Relaxed structures: SiC

A uniaxial stress strained SiC along [11-20]. Positive strain is tensile. The atoms and the rest of the lattice relaxed, so that the only stress is the imposed one.

SiC (P63mc), relaxed in PBEsol+D3 (GPAW):
{"group": "P6_3mc", "cell": {"a": 3.074, "c": 5.044}, "sites": [["C", "2b", "1/3", "2/3", 0.3804], ["Si", "2b", "1/3", "2/3", 0.0046]]}

SiC (P63mc), -0.5% uniaxial strain along [11-20], relaxed in r2SCAN (VASP):
{"group": "Cmc2_1", "cell": {"a": 3.059, "b": 5.33, "c": 5.049}, "sites": [["C", "4a", 0, 0.3338, 0.1197], ["Si", "4a", 0, 0.3334, 0.4953]]}

SiC (P63mc), -0.5% uniaxial strain along [11-20], relaxed in PBEsol+D3 (GPAW):
{"group": "Cmc2_1", "cell": {"a": 3.059, "b": 5.331, "c": 5.047}, "sites": [["C", "4a", 0, 0.3339, 0.1197], ["Si", "4a", 0, 0.3334, 0.4953]]}

SiC (P63mc), +0.5% uniaxial strain along [11-20], relaxed in r2SCAN (VASP):
{"group": "Cmc2_1", "cell": {"a": 3.09, "b": 5.32, "c": 5.045}, "sites": [["C", "4a", 0, 0.3328, 0.6195], ["Si", "4a", 0, 0.3333, 0.9955]]}

SiC (P63mc), +0.5% uniaxial strain along [11-20], relaxed in PBEsol (Quantum ESPRESSO):
{"group": "Cmc2_1", "cell": {"a": 3.091, "b": 5.322, "c": 5.046}, "sites": [["C", "4a", 0, 0.3328, 0.6195], ["Si", "4a", 0, 0.3333, 0.9955]]}

SiC (P63mc), +0.5% uniaxial strain along [11-20], relaxed in PBEsol+D3 (GPAW):
{"group": "Cmc2_1", "cell": {"a": 3.09, "b": 5.319, "c": 5.042}, "sites": [["C", "4a", 0, 0.3328, 0.6194], ["Si", "4a", 0, 0.3333, 0.9956]]}

SiC (P63mc), +1% uniaxial strain along [11-20], relaxed in r2SCAN (VASP):
{"group": "Cmc2_1", "cell": {"a": 3.105, "b": 5.315, "c": 5.044}, "sites": [["C", "4a", 0, 0.3324, 0.6194], ["Si", "4a", 0, 0.3333, 0.9956]]}

SiC (P63mc), +1% uniaxial strain along [11-20], relaxed in PBEsol+D3 (GPAW):
{"group": "Cmc2_1", "cell": {"a": 3.105, "b": 5.313, "c": 5.04}, "sites": [["C", "4a", 0, 0.3323, 0.6193], ["Si", "4a", 0, 0.3332, 0.9957]]}

SiC (P63mc), +1% uniaxial strain along [11-20], other dimensions held, relaxed in r2SCAN (VASP):
{"group": "Cmc2_1", "cell": {"a": 3.105, "b": 5.325, "c": 5.047}, "sites": [["C", "4a", 0, 0.3325, 0.6194], ["Si", "4a", 0, 0.3333, 0.9956]]}

SiC (P63mc), +1% uniaxial strain along [11-20], other dimensions held, relaxed in PBEsol (Quantum ESPRESSO):
{"group": "Cmc2_1", "cell": {"a": 3.107, "b": 5.328, "c": 5.048}, "sites": [["C", "4a", 0, 0.3325, 0.6193], ["Si", "4a", 0, 0.3333, 0.9957]]}

SiC (P63mc), +1% uniaxial strain along [11-20], other dimensions held, relaxed in PBEsol+D3 (GPAW):
{"group": "Cmc2_1", "cell": {"a": 3.105, "b": 5.325, "c": 5.044}, "sites": [["C", "4a", 0, 0.3325, 0.6193], ["Si", "4a", 0, 0.3333, 0.9957]]}
